Relaxed structures: SnGeSi2O8

In SnGeSi2O8, one Sn atom in 4 was replaced by Ga, Sb or Ta. All runs used one cell of 48 atoms, in which the atoms and the lattice relaxed.

SnGeSi2O8 (Immm), relaxed in TPSS (VASP):
{"group": "Immm", "cell": {"a": 5.784, "b": 6.181, "c": 6.339}, "sites": [["Ge", "2d", 0, 0.5, 0], ["O", "4i", 0, 0, 0.1783], ["O", "4j", 0, 0.5, 0.3182], ["O", "8n", 0.2358, 0.2887, 0], ["Si", "4e", 0.2455, 0, 0], ["Sn", "2c", 0, 0, 0.5]]}

Ga substituting for Sn in SnGeSi2O8 (Immm), 1 in 4, relaxed in PBEsol (VASP):
{"group": "Fmmm", "cell": {"a": 11.429, "b": 12.264, "c": 12.59}, "sites": [["Ga", "4b", 0, 0, 0.5], ["Ge", "8c", 0, 0.25, 0.25], ["Ge", "8g", 0.2449, 0, 0.5], ["O", "8i", 0, 0, 0.162], ["O", "8i", 0, 0, 0.3433], ["O", "16j", 0.25, 0.25, 0.0893], ["O", "16m", 0, 0.2481, 0.0917], ["O", "16n", 0.2494, 0, 0.341], ["O", "16o", 0.127, 0.1038, 0.5], ["O", "16o", 0.1342, 0.1053, 0], ["O", "32p", 0.1169, 0.1449, 0.2508], ["Si", "16n", 0.1217, 0, 0.2534], ["Si", "16o", 0.1262, 0.248, 0.5], ["Sn", "4a", 0, 0, 0], ["Sn", "8f", 0.25, 0.25, 0.25]]}

Sb substituting for Sn in SnGeSi2O8 (Immm), 1 in 4, relaxed in PBEsol (VASP):
{"group": "Fmmm", "cell": {"a": 11.545, "b": 12.363, "c": 12.66}, "sites": [["Ge", "8c", 0, 0.25, 0.25], ["Ge", "8g", 0.2488, 0, 0], ["O", "8i", 0, 0, 0.1612], ["O", "8i", 0, 0, 0.3399], ["O", "16j", 0.25, 0.25, 0.0891], ["O", "16m", 0, 0.2499, 0.091], ["O", "16n", 0.2498, 0, 0.1589], ["O", "16o", 0.1322, 0.1052, 0.5], ["O", "16o", 0.1323, 0.1052, 0], ["O", "32p", 0.1174, 0.1446, 0.2503], ["Sb", "4b", 0, 0, 0.5], ["Si", "16n", 0.1239, 0, 0.2491], ["Si", "16o", 0.1268, 0.2485, 0], ["Sn", "4a", 0, 0, 0], ["Sn", "8f", 0.25, 0.25, 0.25]]}

Ta substituting for Sn in SnGeSi2O8 (Immm), 1 in 4, spin-polarized, relaxed in PBEsol (VASP):
{"group": "Fmmm", "cell": {"a": 11.54, "b": 12.289, "c": 12.624}, "sites": [["Ge", "8c", 0, 0.25, 0.25], ["Ge", "8g", 0.2489, 0, 0], ["O", "8i", 0, 0, 0.1614], ["O", "8i", 0, 0, 0.3419], ["O", "16j", 0.25, 0.25, 0.0894], ["O", "16m", 0, 0.2499, 0.4086], ["O", "16n", 0.2496, 0, 0.1592], ["O", "16o", 0.1316, 0.1039, 0.5], ["O", "16o", 0.1317, 0.1057, 0], ["O", "32p", 0.117, 0.1447, 0.251], ["Si", "16n", 0.1235, 0, 0.2496], ["Si", "16o", 0.1269, 0.2497, 0.5], ["Sn", "4a", 0, 0, 0], ["Sn", "8f", 0.25, 0.25, 0.25], ["Ta", "4b", 0, 0, 0.5]]}

Ta substituting for Sn in SnGeSi2O8 (Immm), 1 in 4, spin-polarized, relaxed in TPSS (VASP):
{"group": "Fmmm", "cell": {"a": 11.607, "b": 12.35, "c": 12.68}, "sites": [["Ge", "8c", 0, 0.25, 0.25], ["Ge", "8g", 0.2488, 0, 0], ["O", "8i", 0, 0, 0.1616], ["O", "8i", 0, 0, 0.3416], ["O", "16j", 0.25, 0.25, 0.0892], ["O", "16m", 0, 0.2499, 0.4088], ["O", "16n", 0.2496, 0, 0.1594], ["O", "16o", 0.1308, 0.1064, 0], ["O", "16o", 0.131, 0.1047, 0.5], ["O", "32p", 0.1179, 0.1441, 0.2509], ["Si", "16n", 0.1234, 0, 0.2495], ["Si", "16o", 0.127, 0.2498, 0.5], ["Sn", "4a", 0, 0, 0], ["Sn", "8f", 0.25, 0.25, 0.25], ["Ta", "4b", 0, 0, 0.5]]}
